Relaxed structures: AlAg

In AlAg, a fraction x of the Ag atoms was replaced by Ni. Every composition used one cell of 8 atoms with 4 of these sites, and the atoms and the lattice relaxed.

Al2NiAg (P2/m), relaxed in PBE:
{"group": "P2/m", "cell": {"a": 4.496, "b": 2.859, "c": 4.892, "beta": 111.32}, "sites": [["Ag", "1g", 0.5, 0, 0.5], ["Al", "1a", 0, 0, 0], ["Al", "1f", 0, 0.5, 0.5], ["Ni", "1e", 0.5, 0.5, 0]]}
